Relaxed structures: P4SeS

In P4SeS, every P atom was replaced by N, As or Sb. Each began in the structure of P4SeS, and the atoms and the lattice relaxed within its symmetry.

P4SeS (P-1), relaxed in r2SCAN+rVV10:
{"group": "P-1", "cell": {"a": 5.724, "b": 6.492, "c": 7.996, "alpha": 101.78, "beta": 93.74, "gamma": 106.36}, "sites": [["P", "2i", 0.0917, 0.0687, 0.2057], ["P", "2i", 0.0929, 0.5796, 0.2067], ["P", "2i", 0.1391, 0.6604, 0.4975], ["P", "2i", 0.1421, 0.1577, 0.4955], ["S", "2i", 0.3461, 0.8793, 0.174], ["Se", "2i", 0.3728, 0.3847, 0.1711]]}

P4SeS (P-1), relaxed in rVV10:
{"group": "P-1", "cell": {"a": 5.686, "b": 6.604, "c": 8.062, "alpha": 101.91, "beta": 93.66, "gamma": 106.77}, "sites": [["P", "2i", 0.0942, 0.0684, 0.2041], ["P", "2i", 0.0963, 0.5802, 0.2049], ["P", "2i", 0.1424, 0.661, 0.4975], ["P", "2i", 0.145, 0.1587, 0.4957], ["S", "2i", 0.3554, 0.8817, 0.1735], ["Se", "2i", 0.384, 0.3862, 0.1678]]}

As4SeS (P-1), relaxed in rVV10 (doubtful: two programs disagree under rVV10):
{"group": "P-1", "cell": {"a": 5.648, "b": 7.127, "c": 8.562, "alpha": 102.05, "beta": 95.28, "gamma": 108.28}, "sites": [["As", "2i", 0.0885, 0.0649, 0.1946], ["As", "2i", 0.0918, 0.577, 0.1949], ["As", "2i", 0.1658, 0.668, 0.504], ["As", "2i", 0.1679, 0.1666, 0.5029], ["S", "2i", 0.3671, 0.8826, 0.1617], ["Se", "2i", 0.3908, 0.384, 0.152]]}

Sb4SeS (P-1), relaxed in rVV10:
{"group": "P-1", "cell": {"a": 6.032, "b": 7.844, "c": 9.121, "alpha": 102.44, "beta": 96.66, "gamma": 108.84}, "sites": [["S", "2i", 0.3745, 0.882, 0.154], ["Sb", "2i", 0.1002, 0.0678, 0.1908], ["Sb", "2i", 0.1017, 0.5777, 0.1905], ["Sb", "2i", 0.1879, 0.6805, 0.528], ["Sb", "2i", 0.1934, 0.1782, 0.5283], ["Se", "2i", 0.3984, 0.3853, 0.1472]]}
